Trigonal TiZrVS6 from first principles

TiZrVS6 was modelled from HfZrVS6 (P3m1; itself made from HfS2 by substitution) by replacing Hf by Ti.

Method
rev-vdW-DF2: plane-wave DFT (VASP), gave the structure

Computing times, on virtual CPUs of a shared Intel Xeon server
Method | k-points | One run
rev-vdW-DF2 (VASP) | 11×11×2 | 2.6 min on 12 CPUs
r2SCAN+rVV10 (VASP) | 11×11×2 | 22 min on 2 CPUs
HSE06 (VASP) | 6×6×1 | 7.3 min on 16 CPUs
One run is the wall time to compute the 9-atom cell from scratch, at fixed geometry with those k-points, plus any analysis of its bands, orbitals and charges, which differs between methods.

The formation energy's elemental references include the S8 molecule. The density of states is a broadened average over interpolated bands, and can be 20% or more from the value at the Fermi level itself. The spins were started parallel, and another order may lie lower.

Structure
Trigonal, P3m1 (No. 156), with a = 3.445 Å, c = 16.937 Å
S 1c (2/3, 1/3, 0.2556), 1b (1/3, 2/3, 0.0902), 1c (2/3, 1/3, 0.5837), 1b (1/3, 2/3, 0.4211), 1c (2/3, 1/3, 0.9063), 1b (1/3, 2/3, 0.7431)
V 1a (0, 0, 0.6634)
Zr 1a (0, 0, 0.9983)
Ti 1a (0, 0, 0.3383)

Properties
Formation energy (eV/atom): rev-vdW-DF2 gives −1.345
Spin moment per atom (μB): rev-vdW-DF2 gives 0.11
Volume per atom (Å³): rev-vdW-DF2 gives 19.34
Density of states at E_F (states/eV per atom): rev-vdW-DF2 gives 0.25

It has no band gap in rev-vdW-DF2, and the states at the Fermi level are mainly V d and S p.